Computed properties of HfZr2ScGa4Sb4 (Imm2)

This crystal was modelled from TiGaSb (P4/nmm) by replacing 25% of the Ti by Hf in an ordered pattern, then replacing Ti by Sc, then replacing 66.7% of the Sc by Zr in an ordered pattern.

How was it computed?
Our DFT code relaxed the cell in r2SCAN, with our DFT code's soft PAW datasets, plane waves to 500 eV, Gaussian smearing of 0.1 eV. A copy was also relaxed with the hybrid HSE06 (our DFT code) and PBEsol (our DFT code).

Computing times, on virtual CPUs of a shared AMD EPYC server
Method | k-points | One run
r2SCAN (our DFT code) | 6×6×6 | 2.8 min on 1 CPU
PBEsol (our DFT code) | 6×6×6 | 1.7 min on 1 CPU
rSCAN (VASP) | 6×6×6 | not given
HSE06 (our DFT code) | 6×6×6 | 87 s on 12 CPUs
One run is the wall time to compute the 12-atom cell from scratch, at fixed geometry with those k-points, plus any analysis of its bands, orbitals and charges, which differs between methods.

HSE06 tends to make a metal's bands too wide and its moments too large, so a GGA is often nearer to measurement. The density of states is a broadened average over interpolated bands, and can be 20% or more from the value at the Fermi level itself.

What does the calculation predict?
Property | Method and value
Formation energy (eV/atom) | r2SCAN gives −0.480, HSE06 gives −0.498, PBEsol gives −0.480
Volume per atom (Å³) | r2SCAN gives 21.78, HSE06 gives 21.68, PBEsol gives 21.06
Bulk modulus (GPa) | PBEsol gives 88
Density of states within 0.4 eV of E_F (states/eV per atom) | r2SCAN gives 0.55, HSE06 gives 0.46, PBEsol gives 0.59

It has no band gap in r2SCAN. It has none in HSE06 either.

What is known of its stability?
At 0 K, r2SCAN finds no imaginary vibration at the zone centre. Its r2SCAN energy of mixing from HfSc3Ga4Sb4 and HfZr3Ga4Sb4 in the I4mm structure is +11 meV/atom.

Where are the atoms?
The crystal is orthorhombic (Imm2). Its primitive cell in POSCAR format:
HfZr2ScGa4Sb4
1.0
-3.9709 3.9709 0
-3.971 -3.971 0
3.9709 0.0001 8.2873
Hf Zr Sc Ga Sb
1 2 1 4 4
Direct
0.885 0.885 0.27
0.386 0.386 0.272
0.6162 0.1162 0.7324
0.1092 0.6092 0.7183
0.0001 0.0022 0.0024
0.5023 0.5002 0.0024
0.0001 0.5002 0.0024
0.5023 0.0022 0.0024
0.0723 0.0723 0.6445
0.5756 0.5756 0.6512
0.4284 0.9284 0.3567
0.9227 0.4227 0.3453